Relaxed structures: Ge2SbGaTe5

The amount of P in Ge2SbGaTe5 was varied, by putting it in place of one Te atom (next to 3 Ge and 3 Sb) in cells of 36 and 9 atoms. In each cell the atoms and the lattice relaxed.

P substituting for Te (next to 3 Ge and 3 Sb) in Ge2SbGaTe5 (P3m1), 5% P, relaxed in rev-vdW-DF2 (VASP):
{"group": "P3m1", "cell": {"a": 8.345, "c": 16.673}, "sites": [["Ga", "1c", "2/3", "1/3", 0.3299], ["Ga", "3d", 0.1714, 0.3427, 0.3195], ["Ge", "1a", 0, 0, 0.1139], ["Ge", "1b", "1/3", "2/3", 0.902], ["Ge", "3d", 0.2886, 0.1443, 0.8893], ["Ge", "3d", 0.5089, 0.0177, 0.1045], ["P", "1a", 0, 0, 0.8033], ["Sb", "1c", "2/3", "1/3", 0.6734], ["Sb", "3d", 0.1628, 0.3255, 0.6826], ["Te", "1a", 0, 0, 0.399], ["Te", "1b", "1/3", "2/3", 0.2121], ["Te", "1b", "1/3", "2/3", 0.5815], ["Te", "1c", "2/3", "1/3", 0.0026], ["Te", "3d", 0.0031, 0.5016, 0.4083], ["Te", "3d", 0.1658, 0.3315, 0.0061], ["Te", "3d", 0.329, 0.1645, 0.5712], ["Te", "3d", 0.3363, 0.1681, 0.2109], ["Te", "3d", 0.5009, 0.0018, 0.8017]]}

P substituting for Te (next to 3 Ge and 3 Sb) in Ge2SbGaTe5 (P3m1), 20% P, relaxed in rev-vdW-DF2 (VASP):
9
Lattice="4.0512 0 0 -2.0256 3.5084 0 0 0 16.5162" pbc="T T T"
Ge 2.026 1.169 1.639
Te 0 2.339 3.455
Ga 0 0 5.313
Te 2.026 1.169 6.764
Te 0 2.339 9.681
Sb 0 0 11.524
P 2.026 1.169 13.277
Ge 0 2.339 14.434
Te 0 0 16.495
